Relaxed structures: Y3Zn2Ga

In Y3Zn2Ga, every Ga atom was replaced by Al, Si or In. Each began in the structure of Y3Zn2Ga, and the atoms and the lattice relaxed within its symmetry.

Y3Zn2Ga (P4/mmm), relaxed in GAM (VASP):
{"group": "P4/mmm", "cell": {"a": 3.601, "c": 10.828}, "sites": [["Ga", "1d", 0.5, 0.5, 0.5], ["Y", "1a", 0, 0, 0], ["Y", "2g", 0, 0, 0.3338], ["Zn", "2h", 0.5, 0.5, 0.1666]]}

Y3Zn2Ga (P4/mmm), relaxed in r2SCAN+SOC (our DFT code):
{"group": "P4/mmm", "cell": {"a": 3.558, "c": 10.744}, "sites": [["Ga", "1d", 0.5, 0.5, 0.5], ["Y", "1a", 0, 0, 0], ["Y", "2g", 0, 0, 0.3325], ["Zn", "2h", 0.5, 0.5, 0.1632]]}

Y3Zn2Ga (P4/mmm), relaxed in LDA (CP2K):
{"group": "P4/mmm", "cell": {"a": 3.466, "c": 10.521}, "sites": [["Ga", "1d", 0.5, 0.5, 0.5], ["Y", "1a", 0, 0, 0], ["Y", "2g", 0, 0, 0.3315], ["Zn", "2h", 0.5, 0.5, 0.1633]]}

Y3Zn2Al (P4/mmm), relaxed in PBEsol (our DFT code):
{"group": "P4/mmm", "cell": {"a": 3.517, "c": 10.736}, "sites": [["Al", "1d", 0.5, 0.5, 0.5], ["Y", "1a", 0, 0, 0], ["Y", "2g", 0, 0, 0.3275], ["Zn", "2h", 0.5, 0.5, 0.1636]]}

Y3Zn2Al (P4/mmm), relaxed in GAM (VASP):
{"group": "P4/mmm", "cell": {"a": 3.577, "c": 10.846}, "sites": [["Al", "1d", 0.5, 0.5, 0.5], ["Y", "1a", 0, 0, 0], ["Y", "2g", 0, 0, 0.3353], ["Zn", "2h", 0.5, 0.5, 0.1688]]}

Y3Zn2Al (P4/mmm), relaxed in r2SCAN+SOC (our DFT code):
{"group": "P4/mmm", "cell": {"a": 3.559, "c": 10.85}, "sites": [["Al", "1d", 0.5, 0.5, 0.5], ["Y", "1a", 0, 0, 0], ["Y", "2g", 0, 0, 0.3281], ["Zn", "2h", 0.5, 0.5, 0.1634]]}

Y3Zn2Al (P4/mmm), relaxed in HSE06 (our DFT code):
{"group": "P4/mmm", "cell": {"a": 3.579, "c": 10.861}, "sites": [["Al", "1d", 0.5, 0.5, 0.5], ["Y", "1a", 0, 0, 0], ["Y", "2g", 0, 0, 0.3299], ["Zn", "2h", 0.5, 0.5, 0.1631]]}

Y3Zn2Si (P4/mmm), relaxed in PBEsol (our DFT code):
{"group": "P4/mmm", "cell": {"a": 3.486, "c": 10.596}, "sites": [["Si", "1d", 0.5, 0.5, 0.5], ["Y", "1a", 0, 0, 0], ["Y", "2g", 0, 0, 0.3352], ["Zn", "2h", 0.5, 0.5, 0.1594]]}

Y3Zn2Si (P4/mmm), relaxed in GAM (VASP):
{"group": "P4/mmm", "cell": {"a": 3.537, "c": 10.636}, "sites": [["Si", "1d", 0.5, 0.5, 0.5], ["Y", "1a", 0, 0, 0], ["Y", "2g", 0, 0, 0.3422], ["Zn", "2h", 0.5, 0.5, 0.1682]]}

Y3Zn2Si (P4/mmm), relaxed in r2SCAN+SOC (our DFT code):
{"group": "P4/mmm", "cell": {"a": 3.542, "c": 10.655}, "sites": [["Si", "1d", 0.5, 0.5, 0.5], ["Y", "1a", 0, 0, 0], ["Y", "2g", 0, 0, 0.3359], ["Zn", "2h", 0.5, 0.5, 0.1584]]}

Y3Zn2Si (P4/mmm), relaxed in HSE06 (our DFT code):
{"group": "P4/mmm", "cell": {"a": 3.56, "c": 10.647}, "sites": [["Si", "1d", 0.5, 0.5, 0.5], ["Y", "1a", 0, 0, 0], ["Y", "2g", 0, 0, 0.3379], ["Zn", "2h", 0.5, 0.5, 0.1588]]}

Y3Zn2In (P4/mmm), relaxed in GAM (VASP):
{"group": "P4/mmm", "cell": {"a": 3.646, "c": 11.19}, "sites": [["In", "1d", 0.5, 0.5, 0.5], ["Y", "1a", 0, 0, 0], ["Y", "2g", 0, 0, 0.3182], ["Zn", "2h", 0.5, 0.5, 0.1583]]}

Y3Zn2In (P4/mmm), relaxed in r2SCAN+SOC (our DFT code):
{"group": "P4/mmm", "cell": {"a": 3.573, "c": 11.232}, "sites": [["In", "1d", 0.5, 0.5, 0.5], ["Y", "1a", 0, 0, 0], ["Y", "2g", 0, 0, 0.3151], ["Zn", "2h", 0.5, 0.5, 0.1529]]}

Y3Zn2In (P4/mmm), relaxed in HSE06 (our DFT code):
{"group": "P4/mmm", "cell": {"a": 3.596, "c": 11.249}, "sites": [["In", "1d", 0.5, 0.5, 0.5], ["Y", "1a", 0, 0, 0], ["Y", "2g", 0, 0, 0.3167], ["Zn", "2h", 0.5, 0.5, 0.1529]]}

Y3Zn2In (P4/mmm), relaxed in LDA (CP2K):
{"group": "P4/mmm", "cell": {"a": 3.481, "c": 10.958}, "sites": [["In", "1d", 0.5, 0.5, 0.5], ["Y", "1a", 0, 0, 0], ["Y", "2g", 0, 0, 0.3148], ["Zn", "2h", 0.5, 0.5, 0.1538]]}

Y3Zn2Si (P4/mmm), held on the lattice of Y3Zn2Ga, relaxed in r2SCAN (our DFT code):
{"group": "P4/mmm", "cell": {"a": 3.558, "c": 10.745}, "sites": [["Si", "1d", 0.5, 0.5, 0.5], ["Y", "1a", 0, 0, 0], ["Y", "2g", 0, 0, 0.3362], ["Zn", "2h", 0.5, 0.5, 0.1583]]}

Y3Zn2Si (P4/mmm), held on the lattice of Y3Zn2Ga, relaxed in PBEsol (our DFT code):
{"group": "P4/mmm", "cell": {"a": 3.515, "c": 10.627}, "sites": [["Si", "1d", 0.5, 0.5, 0.5], ["Y", "1a", 0, 0, 0], ["Y", "2g", 0, 0, 0.3356], ["Zn", "2h", 0.5, 0.5, 0.1593]]}

Y3Zn2Si (P4/mmm), held on the lattice of Y3Zn2Ga, relaxed in GAM (VASP):
{"group": "P4/mmm", "cell": {"a": 3.601, "c": 10.829}, "sites": [["Si", "1d", 0.5, 0.5, 0.5], ["Y", "1a", 0, 0, 0], ["Y", "2g", 0, 0, 0.3425], ["Zn", "2h", 0.5, 0.5, 0.1678]]}

Y3Zn2Si (P4/mmm), held on the lattice of Y3Zn2Ga, relaxed in r2SCAN+SOC (our DFT code):
{"group": "P4/mmm", "cell": {"a": 3.558, "c": 10.745}, "sites": [["Si", "1d", 0.5, 0.5, 0.5], ["Y", "1a", 0, 0, 0], ["Y", "2g", 0, 0, 0.3362], ["Zn", "2h", 0.5, 0.5, 0.1583]]}

Y3Zn2Si (P4/mmm), held on the lattice of Y3Zn2Ga, relaxed in HSE06 (our DFT code):
{"group": "P4/mmm", "cell": {"a": 3.578, "c": 10.795}, "sites": [["Si", "1d", 0.5, 0.5, 0.5], ["Y", "1a", 0, 0, 0], ["Y", "2g", 0, 0, 0.3385], ["Zn", "2h", 0.5, 0.5, 0.1587]]}
